Relaxed structures: LaNiCuGa

In LaNiCuGa, one Ni atom in 8 was replaced by Pt or Au. All runs used one cell of 32 atoms, in which the atoms and the lattice relaxed.

LaNiCuGa (R3m), relaxed in HISS:
{"group": "R3m", "cell": {"a": 4.263, "c": 14.51}, "sites": [["Cu", "3a", 0, 0, 0.197], ["Ga", "3a", 0, 0, 0.4868], ["La", "3a", 0, 0, 0.9995], ["Ni", "3a", 0, 0, 0.81]]}

LaNiCuGa (R3m), relaxed in HSE06:
{"group": "R3m", "cell": {"a": 4.27, "c": 14.507}, "sites": [["Cu", "3a", 0, 0, 0.8022], ["Ga", "3a", 0, 0, 0.5135], ["La", "3a", 0, 0, 0.0004], ["Ni", "3a", 0, 0, 0.1906]]}

Pt substituting for Ni in LaNiCuGa (R3m), 1 in 8, relaxed in r2SCAN:
{"group": "R3m", "cell": {"a": 8.475, "c": 29.512}, "sites": [["Cu", "3a", 0, 0, 0.4014], ["Cu", "3a", 0, 0, 0.9016], ["Cu", "9b", 0.0002, 0.5001, 0.9021], ["Cu", "9b", 0.0054, 0.5027, 0.401], ["Ga", "3a", 0, 0, 0.2564], ["Ga", "3a", 0, 0, 0.7581], ["Ga", "9b", 0, 0.5, 0.2558], ["Ga", "9b", 0.1713, 0.3426, 0.0875], ["La", "3a", 0, 0, 0.501], ["La", "3a", 0, 0, 0.9989], ["La", "9b", 0.0011, 0.5005, 0.5003], ["La", "9b", 0.1668, 0.3337, 0.3332], ["Ni", "3a", 0, 0, 0.5953], ["Ni", "9b", 0.1667, 0.3333, 0.9285], ["Ni", "9b", 0.1671, 0.3342, 0.429], ["Pt", "3a", 0, 0, 0.1018]]}

Pt substituting for Ni in LaNiCuGa (R3m), 1 in 8, relaxed in PBEsol:
{"group": "R3m", "cell": {"a": 8.43, "c": 28.937}, "sites": [["Cu", "3a", 0, 0, 0.0991], ["Cu", "3a", 0, 0, 0.5993], ["Cu", "9b", 0.1668, 0.3335, 0.432], ["Cu", "9b", 0.1691, 0.3382, 0.9329], ["Ga", "3a", 0, 0, 0.2425], ["Ga", "3a", 0, 0, 0.7442], ["Ga", "9b", 0.0088, 0.5044, 0.2462], ["Ga", "9b", 0.1667, 0.3335, 0.0779], ["La", "3a", 0, 0, 0.0009], ["La", "3a", 0, 0, 0.499], ["La", "9b", 0.0004, 0.5002, 0], ["La", "9b", 0.1675, 0.335, 0.8328], ["Ni", "3a", 0, 0, 0.4037], ["Ni", "9b", 0.001, 0.5005, 0.9036], ["Ni", "9b", 0.1667, 0.3334, 0.737], ["Pt", "3a", 0, 0, 0.8977]]}

Pt substituting for Ni in LaNiCuGa (R3m), 1 in 8, relaxed in HISS:
{"group": "R3m", "cell": {"a": 8.562, "c": 29.101}, "sites": [["Cu", "3a", 0, 0, 0.4013], ["Cu", "3a", 0, 0, 0.9006], ["Cu", "9b", 0.0001, 0.5001, 0.902], ["Cu", "9b", 0.0047, 0.5023, 0.4007], ["Ga", "3a", 0, 0, 0.2565], ["Ga", "3a", 0, 0, 0.7589], ["Ga", "9b", 0.0002, 0.5001, 0.2567], ["Ga", "9b", 0.1709, 0.3417, 0.0888], ["La", "3a", 0, 0, 0.5012], ["La", "3a", 0, 0, 0.9982], ["La", "9b", 0.0017, 0.5009, 0.5003], ["La", "9b", 0.167, 0.3339, 0.3334], ["Ni", "3a", 0, 0, 0.5943], ["Ni", "9b", 0.0002, 0.5001, 0.0952], ["Ni", "9b", 0.1667, 0.3335, 0.9279], ["Pt", "3a", 0, 0, 0.1007]]}

Pt substituting for Ni in LaNiCuGa (R3m), 1 in 8, relaxed in HSE06:
{"group": "R3m", "cell": {"a": 8.577, "c": 29.082}, "sites": [["Cu", "3a", 0, 0, 0.4003], ["Cu", "3a", 0, 0, 0.9008], ["Cu", "9b", 0.0001, 0.5, 0.4016], ["Cu", "9b", 0.0048, 0.5024, 0.9003], ["Ga", "3a", 0, 0, 0.2593], ["Ga", "3a", 0, 0, 0.7567], ["Ga", "9b", 0.0002, 0.5001, 0.7569], ["Ga", "9b", 0.171, 0.3419, 0.5888], ["La", "3a", 0, 0, 0.001], ["La", "3a", 0, 0, 0.4983], ["La", "9b", 0.0012, 0.5006, 0.0003], ["La", "9b", 0.1669, 0.3338, 0.8334], ["Ni", "3a", 0, 0, 0.0945], ["Ni", "9b", 0, 0.5, 0.0949], ["Ni", "9b", 0.1667, 0.3335, 0.9288], ["Pt", "3a", 0, 0, 0.6011]]}

Au substituting for Ni in LaNiCuGa (R3m), 1 in 8, relaxed in r2SCAN:
{"group": "R3m", "cell": {"a": 8.494, "c": 29.539}, "sites": [["Au", "3a", 0, 0, 0.106], ["Cu", "3a", 0, 0, 0.4008], ["Cu", "3a", 0, 0, 0.9022], ["Cu", "9b", 0.0053, 0.5027, 0.4018], ["Cu", "9b", 0.1667, 0.3334, 0.2355], ["Ga", "3a", 0, 0, 0.2557], ["Ga", "3a", 0, 0, 0.7583], ["Ga", "9b", 0.0006, 0.5003, 0.2554], ["Ga", "9b", 0.1724, 0.3449, 0.085], ["La", "3a", 0, 0, 0.5002], ["La", "3a", 0, 0, 0.9988], ["La", "9b", 0.0084, 0.5042, 0.5019], ["La", "9b", 0.167, 0.334, 0.3333], ["Ni", "3a", 0, 0, 0.5951], ["Ni", "9b", 0.1668, 0.3335, 0.9289], ["Ni", "9b", 0.1675, 0.335, 0.4282]]}

Au substituting for Ni in LaNiCuGa (R3m), 1 in 8, relaxed in PBEsol:
{"group": "R3m", "cell": {"a": 8.451, "c": 28.936}, "sites": [["Au", "3a", 0, 0, 0.8931], ["Cu", "3a", 0, 0, 0.0981], ["Cu", "3a", 0, 0, 0.5998], ["Cu", "9b", 0.1667, 0.3334, 0.432], ["Cu", "9b", 0.169, 0.3379, 0.9323], ["Ga", "3a", 0, 0, 0.2429], ["Ga", "3a", 0, 0, 0.7456], ["Ga", "9b", 0.0109, 0.5055, 0.2485], ["Ga", "9b", 0.167, 0.334, 0.078], ["La", "3a", 0, 0, 0.0006], ["La", "3a", 0, 0, 0.4997], ["La", "9b", 0.0007, 0.5004, 0], ["La", "9b", 0.1716, 0.3432, 0.8314], ["Ni", "3a", 0, 0, 0.4042], ["Ni", "9b", 0.0002, 0.5001, 0.4035], ["Ni", "9b", 0.0016, 0.5008, 0.9042]]}

Au substituting for Ni in LaNiCuGa (R3m), 1 in 8, relaxed in HISS:
{"group": "R3m", "cell": {"a": 8.587, "c": 29.115}, "sites": [["Au", "3a", 0, 0, 0.604], ["Cu", "3a", 0, 0, 0.401], ["Cu", "3a", 0, 0, 0.9002], ["Cu", "9b", 0.0004, 0.5002, 0.4018], ["Cu", "9b", 0.0047, 0.5024, 0.9012], ["Ga", "3a", 0, 0, 0.2595], ["Ga", "3a", 0, 0, 0.7564], ["Ga", "9b", 0.0008, 0.5004, 0.7568], ["Ga", "9b", 0.1732, 0.3463, 0.5881], ["La", "3a", 0, 0, 0.0003], ["La", "3a", 0, 0, 0.4975], ["La", "9b", 0.0081, 0.504, 0.0014], ["La", "9b", 0.167, 0.3339, 0.8334], ["Ni", "3a", 0, 0, 0.0936], ["Ni", "9b", 0.0002, 0.5001, 0.0947], ["Ni", "9b", 0.1672, 0.3344, 0.9275]]}

Au substituting for Ni in LaNiCuGa (R3m), 1 in 8, relaxed in HSE06:
{"group": "R3m", "cell": {"a": 8.603, "c": 29.083}, "sites": [["Au", "3a", 0, 0, 0.1045], ["Cu", "3a", 0, 0, 0.3997], ["Cu", "3a", 0, 0, 0.9007], ["Cu", "9b", 0.0004, 0.5002, 0.9014], ["Cu", "9b", 0.0049, 0.5024, 0.4008], ["Ga", "3a", 0, 0, 0.2564], ["Ga", "3a", 0, 0, 0.7596], ["Ga", "9b", 0.0008, 0.5004, 0.257], ["Ga", "9b", 0.1731, 0.3463, 0.088], ["La", "3a", 0, 0, 0.5003], ["La", "3a", 0, 0, 0.9977], ["La", "9b", 0.008, 0.504, 0.5014], ["La", "9b", 0.1669, 0.3339, 0.3334], ["Ni", "3a", 0, 0, 0.5939], ["Ni", "9b", 0.0003, 0.5002, 0.595], ["Ni", "9b", 0.1674, 0.3347, 0.4278]]}
